Computed properties of Co2Ga3 (P-3m1)

The starting structure is a calculated one from the Alexandria database (agm002143779).

Structure relaxed by r2SCAN in the program VASP. Relaxed separately: PBEsol (GPAW) and the machine-learned potential SevenNet-0.

Computing times, on virtual CPUs of a shared AMD EPYC server
Method | k-points | One run
r2SCAN (VASP) | 12×12×8 | not given
r2SCAN (GPAW) | 12×12×8 | 2 min on 6 CPUs
PBEsol (GPAW) | 12×12×8 | 1.8 min on 2 CPUs
MS0 (VASP) | 12×12×8 | not given
MS2 (GPAW) | 12×12×8 | 5.8 min on 2 CPUs
SevenNet-0 | n/a | under 1 s on 1 CPU
PBEsol+DMFT (w2dynamics) | 16×16×12 | not given
One run is the wall time to compute the 5-atom cell from scratch, at fixed geometry with those k-points, plus any analysis of its bands, orbitals and charges, which differs between methods. DMFT's k-points and times are for primitive cells, which can have fewer atoms, and one run covers its bands and all the iterations of its loop.

The properties listed below are for a state with no moment on Co. The density of states is a broadened average over interpolated bands, and can be 20% or more from the value at the Fermi level itself. The k-mesh alone can make changes of about 3% in the density of states, so its trend here is hardly resolved.

The crystal is trigonal (P-3m1). Its primitive cell in POSCAR format:
Co2Ga3
1.0
0 1.9942 -3.4541
0 1.9942 3.4541
4.8435 0 0
Co Ga
2 3
Direct
0.3333 0.6667 0.1388
0.6667 0.3333 0.8612
0 0 0
0.3333 0.6667 0.6383
0.6667 0.3333 0.3617

Property | Method and value
Formation energy (eV/atom) | r2SCAN gives −0.190, PBEsol gives −0.297, SevenNet-0 gives −0.305
Volume per atom (Å³) | r2SCAN gives 13.35, PBEsol gives 13.46, SevenNet-0 gives 13.71
Bulk modulus (GPa) | SevenNet-0 gives 125
Density of states at E_F (states/eV per atom) | r2SCAN gives 0.80, PBEsol gives 0.84

It has no band gap in r2SCAN, and the states at the Fermi level are mainly Co d. Dynamical mean-field theory (PBEsol+DMFT in w2dynamics; U = 7.3 eV and J = 0.88 eV on Co d) describes the paramagnet at 600 K. Such results depend on U and J. The paramagnet is a Fermi liquid. It has a mass enhancement of 1.4 and no large unscreened d moment.

At 0 K, SevenNet-0 finds no imaginary vibration in a supercell of 40 atoms.